Relaxed structures: Sb

In pure Sb, every Sb atom was replaced by As, Mo or Bi. Each began in the structure of Sb, and the atoms and the lattice relaxed within its symmetry.

Sb (Im-3m), unstable to distortion according to a learned potential, relaxed in AM05 (Quantum ESPRESSO):
{"group": "Im-3m", "cell": {"a": 3.721}, "sites": [["Sb", "2a", 0, 0, 0]]}

Sb (Im-3m), unstable to distortion according to a learned potential, relaxed in MS2 (VASP):
{"group": "Im-3m", "cell": {"a": 3.71}, "sites": [["Sb", "2a", 0, 0, 0]]}

As (Im-3m), unstable to distortion according to a learned potential, relaxed in r2SCAN (VASP):
{"group": "Im-3m", "cell": {"a": 3.344}, "sites": [["As", "2a", 0, 0, 0]]}

As (Im-3m), unstable to distortion according to a learned potential, relaxed in PBEsol (VASP):
{"group": "Im-3m", "cell": {"a": 3.31}, "sites": [["As", "2a", 0, 0, 0]]}

As (Im-3m), unstable to distortion according to a learned potential, relaxed in AM05 (Quantum ESPRESSO):
{"group": "Im-3m", "cell": {"a": 3.297}, "sites": [["As", "2a", 0, 0, 0]]}

As (Im-3m), unstable to distortion according to a learned potential, relaxed in MS2 (VASP):
{"group": "Im-3m", "cell": {"a": 3.293}, "sites": [["As", "2a", 0, 0, 0]]}

Bi (Im-3m), unstable to distortion according to a learned potential, relaxed in r2SCAN (VASP):
{"group": "Im-3m", "cell": {"a": 3.962}, "sites": [["Bi", "2a", 0, 0, 0]]}

Bi (Im-3m), unstable to distortion according to a learned potential, relaxed in AM05 (Quantum ESPRESSO):
{"group": "Im-3m", "cell": {"a": 3.916}, "sites": [["Bi", "2a", 0, 0, 0]]}

Bi (Im-3m), unstable to distortion according to a learned potential, relaxed in MS2 (VASP):
{"group": "Im-3m", "cell": {"a": 3.905}, "sites": [["Bi", "2a", 0, 0, 0]]}

Bi (Im-3m), unstable to distortion according to a learned potential, relaxed in LDA (CP2K):
{"group": "Im-3m", "cell": {"a": 3.903}, "sites": [["Bi", "2a", 0, 0, 0]]}
